Relaxed structures: SiO2

In SiO2, one Si atom in 8 was replaced by Al or Ge. All runs used one cell of 24 atoms, in which the atoms and the lattice relaxed.

Al substituting for Si in SiO2 (P42/mnm), 1 in 8, relaxed in LDA (VASP):
{"group": "Immm", "cell": {"a": 5.894, "b": 5.943, "c": 10.755}, "sites": [["Al", "2d", 0, 0.5, 0], ["O", "4g", 0, 0.1902, 0], ["O", "4h", 0, 0.1938, 0.5], ["O", "8l", 0, 0.1953, 0.2479], ["O", "8m", 0.1934, 0.5, 0.3755], ["O", "8m", 0.2017, 0.5, 0.1314], ["Si", "2b", 0, 0.5, 0.5], ["Si", "4i", 0, 0, 0.1228], ["Si", "4i", 0, 0, 0.373], ["Si", "4j", 0, 0.5, 0.2491]]}
